W2VS4Te2 (P3m1)

W2VS4Te2 was modelled from W2MoS4Te2 (P3m1) by replacing Mo by V.

Method
The geometry is from rev-vdW-DF2 (VASP, 500 eV cutoff) under symmetry constraints. Single-point runs followed with the hybrid HSE06+D3(BJ) (VASP), r2SCAN+D3(BJ) (GPAW) and rMGGAC (VASP).

Computing times, on virtual CPUs of a shared Intel Xeon server
Method | k-points | One run
rev-vdW-DF2 (VASP) | 12×12×2 | not given
r2SCAN+D3(BJ) (GPAW) | 12×12×2 | 4.9 min on 8 CPUs
rMGGAC (VASP) | 12×12×2 | not given
HSE06+D3(BJ) (VASP) | 12×12×2 | not given
PBEsol+DMFT (w2dynamics) | 12×12×2 | not given
One run is the wall time to compute the 9-atom cell from scratch, at fixed geometry with those k-points, plus any analysis of its bands, orbitals and charges, which differs between methods. HSE06+D3(BJ) (VASP) takes its exact exchange from every second k-point along each axis. DMFT's k-points and times are for primitive cells, which can have fewer atoms, and one run covers its bands and all the iterations of its loop.

A machine-learned potential finds that this structure, once disturbed, distorts and gains at least 10 meV per atom. The formation energy's elemental references include the S8 molecule. HSE06+D3(BJ) tends to make a metal's bands too wide and its moments too large, so a GGA is often nearer to measurement. rMGGAC is the meta-GGA MGGAC with a revised correlation, which also depends on the kinetic energy density. The density of states is a broadened average over interpolated bands, and can be 20% or more from the value at the Fermi level itself. The spins were started parallel, and another order may lie lower.

Structure
data_W2VS4Te2
_symmetry_space_group_name_H-M 'P3m1'
_symmetry_Int_Tables_number 156
_cell_length_a 3.25
_cell_length_b 3.25
_cell_length_c 20.175
_cell_angle_alpha 90
_cell_angle_beta 90
_cell_angle_gamma 120
loop_
_atom_site_label
_atom_site_fract_x
_atom_site_fract_y
_atom_site_fract_z
S1 0 0 0.2307
S2 0 0 0.3844
S3 0.3333 0.6667 0.0799
S4 0.3333 0.6667 0.9262
V1 0 0 0.6414
Te1 0.3333 0.6667 0.5475
Te2 0.3333 0.6667 0.7353
W1 0 0 0.0031
W2 0.3333 0.6667 0.3075

Properties
Property | rev-vdW-DF2 | HSE06+D3(BJ) | r2SCAN+D3(BJ) | rMGGAC
Formation energy (eV/atom) | −0.670 | n/a | n/a | n/a
Spin moment per atom (μB) | 0.10 | 0.11 | 0.11 | 0.11
Volume per atom (Å³) | 20.50 | n/a | n/a | n/a
Density of states at E_F (states/eV per atom) | 0.28 | 0.08 | 0.18 | 0.20

It has no band gap in rev-vdW-DF2, and the states at the Fermi level are mainly V d and Te p. It has none in HSE06+D3(BJ) either. Dynamical mean-field theory (PBEsol+DMFT in w2dynamics; U = 4.9 eV and J = 0.64 eV on V d; a static U of 3 eV on S p and 2 eV on Te p) describes the paramagnet at 600 K. Such results depend on U and J, and some true Mott insulators stay metals. The paramagnet is a metal whose quasiparticles are damped, so its mass enhancement is rough. It has a mass enhancement of 1.7 and unscreened d moments of up to 0.8 μB.